Relaxed structures: La3FeGa3Ge2

One point defect at a time was put into La3FeGa3Ge2: Ga-on-Ge antisite; La interstitial; H interstitial. The perfect cell has 27 atoms. Its lattice was held, and the atoms relaxed.

La3FeGa3Ge2 (P31m), relaxed in r2SCAN:
{"group": "P31m", "cell": {"a": 7.25, "c": 4.349}, "sites": [["Fe", "1a", 0, 0, 0.0003], ["Ga", "3c", 0, 0.7838, 0.5001], ["Ge", "2b", "1/3", "2/3", 0.4999], ["La", "3c", 0, 0.3927, 0.9999]]}

La3FeGa3Ge2 (started in P31m), relaxed in PBEsol:
{"group": "P-62m", "cell": {"a": 7.12, "c": 4.322}, "sites": [["Fe", "1b", 0, 0, 0.5], ["Ga", "3f", 0, 0.2205, 0], ["Ge", "2c", "1/3", "2/3", 0], ["La", "3g", 0, 0.607, 0.5]]}

A neutral Ga-on-Ge antisite in La3FeGa3Ge2 (P31m), 27-atom cell, relaxed in r2SCAN:
{"group": "R3", "cell": {"a": 12.557, "c": 13.048}, "sites": [["Fe", "9b", 0.0005, 0.6685, 0.6665], ["Ga", "3a", 0, 0, 0.1669], ["Ga", "9b", 0.0653, 0.8035, 0.5004], ["Ga", "9b", 0.0692, 0.5921, 0.499], ["Ga", "9b", 0.0732, 0.8206, 0.1673], ["Ge", "3a", 0, 0, 0.5012], ["Ge", "3a", 0, 0, 0.8321], ["Ge", "9b", 0.0043, 0.3364, 0.8334], ["La", "9b", 0.2013, 0.4633, 0.3336], ["La", "9b", 0.2023, 0.4635, 0.0021], ["La", "9b", 0.2026, 0.073, 0.9977]]}

A neutral Ga-on-Ge antisite in La3FeGa3Ge2 (P31m), 27-atom cell, relaxed in PBEsol:
{"group": "R3", "cell": {"a": 12.332, "c": 12.967}, "sites": [["Fe", "9b", 0.001, 0.6654, 0.6666], ["Ga", "3a", 0, 0, 0.5003], ["Ga", "9b", 0.0703, 0.8102, 0.8332], ["Ga", "9b", 0.073, 0.5924, 0.8329], ["Ga", "9b", 0.0735, 0.8188, 0.5005], ["Ge", "3a", 0, 0, 0.1668], ["Ge", "3a", 0, 0, 0.833], ["Ge", "9b", 0.0012, 0.3341, 0.1667], ["La", "9b", 0.202, 0.4631, 0.3343], ["La", "9b", 0.202, 0.4643, 0.6666], ["La", "9b", 0.2028, 0.4635, 0.9991]]}

A neutral La interstitial in La3FeGa3Ge2 (P31m), 27-atom cell, relaxed in r2SCAN:
28
Lattice="7.2499 0 4.3493 -3.625 6.2786 4.3493 -3.625 -6.2786 4.3493" pbc="T T T"
Ga 0.827 1.406 2.299
Ga 0.839 -1.3 2.365
Ga -1.522 0.063 2.365
Fe -0.023 -0.066 4.55
La 2.982 0.02 4.478
La -1.451 2.579 4.478
La -1.316 -2.305 4.589
Ga 1.002 1.709 6.029
Ge -0.032 -4.287 6.661
Ge -3.673 -2.184 6.661
Ge 3.599 -1.978 6.728
Ge -3.49 2.114 6.728
Ge 3.629 2.141 6.691
Ge 0.063 4.2 6.691
Ga 0.937 -1.089 6.782
Ga -1.39 0.254 6.782
Ga 0.757 1.286 8.349
La -1.372 -2.403 8.701
La 2.122 -3.769 8.878
La -4.303 -0.06 8.878
La 3.274 -0.043 8.946
La -1.652 2.801 8.946
Fe 3.431 5.916 8.882
Fe -0.302 -0.549 9.043
La 2.249 3.868 8.971
Ga 0.805 -1.595 11.046
Ga -1.761 -0.114 11.046
La 0.816 1.386 11.332

A neutral La interstitial in La3FeGa3Ge2 (P31m), 27-atom cell, relaxed in PBEsol:
28
Lattice="7.1198 0 4.3224 -3.5599 6.1659 4.3224 -3.5599 -6.1659 4.3224" pbc="T T T"
Ga 0.859 -1.305 2.326
Ga -1.537 0.078 2.326
Ga 0.813 1.382 2.26
La 2.921 0.023 4.432
La -1.418 2.528 4.432
La -1.293 -2.266 4.524
Fe -0.035 -0.088 4.514
Ga 0.949 1.617 6.038
Ge -0.053 -4.181 6.607
Ge -3.572 -2.149 6.607
Ge 3.534 -1.926 6.648
Ge -3.413 2.084 6.648
Ga 0.906 -1.135 6.747
Ga -1.414 0.204 6.747
Ge 3.545 2.083 6.663
Ge 0.054 4.098 6.663
Ga 0.776 1.318 8.415
La -1.376 -2.41 8.675
La 2.065 -3.665 8.801
La -4.184 -0.058 8.801
Fe 3.393 5.851 8.798
La 3.22 -0.058 8.894
La -1.638 2.747 8.894
La 2.218 3.816 8.918
Fe -0.3 -0.546 8.963
Ga 0.818 -1.537 10.96
Ga -1.718 -0.073 10.96
La 0.836 1.422 11.409

A neutral H interstitial in La3FeGa3Ge2 (P31m), 27-atom cell, spin-polarized, relaxed in r2SCAN:
28
Lattice="7.2499 0 4.3493 -3.625 6.2786 4.3493 -3.625 -6.2786 4.3493" pbc="T T T"
Ga 0.821 -1.337 2.206
Ga -1.545 0.029 2.206
Ga 0.833 1.416 2.272
H -2.815 -4.901 3.967
La -1.412 -2.472 4.361
La 2.94 0.002 4.378
Fe 0.055 0.068 4.389
La -1.445 2.533 4.378
Fe -3.642 6.223 4.378
Ge 0.009 -4.171 6.54
Ge -3.594 -2.091 6.54
Ge 3.649 -2.108 6.528
Ga 0.81 -1.366 6.529
Ga -1.565 0.005 6.529
Ge -3.628 2.093 6.528
Ge 3.662 2.105 6.539
Ge 0.015 4.211 6.539
Ga 0.819 1.392 6.584
La 2.214 -3.749 8.709
La -1.437 -2.516 8.726
La -4.33 0.029 8.709
Fe -0.009 -0.043 8.717
La 2.948 -0.001 8.702
La -1.452 2.54 8.702
La 2.197 3.779 8.703
Ga 0.833 1.417 10.707
Ga 0.825 -1.378 10.89
Ga -1.583 0.012 10.89

A neutral H interstitial in La3FeGa3Ge2 (P31m), 27-atom cell, spin-polarized, relaxed in PBEsol (doubtful):
28
Lattice="7.1198 0 4.3224 -3.5599 6.1659 4.3224 -3.5599 -6.1659 4.3224" pbc="T T T"
Ga 0.802 -1.34 2.148
Ga -1.539 0.012 2.148
Ga 0.816 1.387 2.253
Fe -3.507 -6.101 4.323
H -2.709 -4.717 4.311
La -1.369 -2.397 4.322
Fe 0.026 0.019 4.325
La 2.83 -0.008 4.327
La -1.4 2.434 4.327
Ge 0.003 -4.111 6.482
Ge -3.54 -2.066 6.482
Ge 3.581 -2.067 6.484
Ga 0.801 -1.343 6.489
Ga -1.541 0.009 6.489
Ga 0.809 1.375 6.487
Ge -3.558 2.055 6.484
Ge 3.57 2.058 6.485
Ge 0.019 4.108 6.485
La 2.148 -3.716 8.643
La -1.386 -2.427 8.645
La -4.27 -0.011 8.643
Fe 0.024 0.014 8.645
La 2.841 -0.01 8.642
La -1.407 2.442 8.642
La 2.166 3.726 8.647
Ga 0.812 1.38 10.711
Ga 0.799 -1.349 10.815
Ga -1.545 0.004 10.815
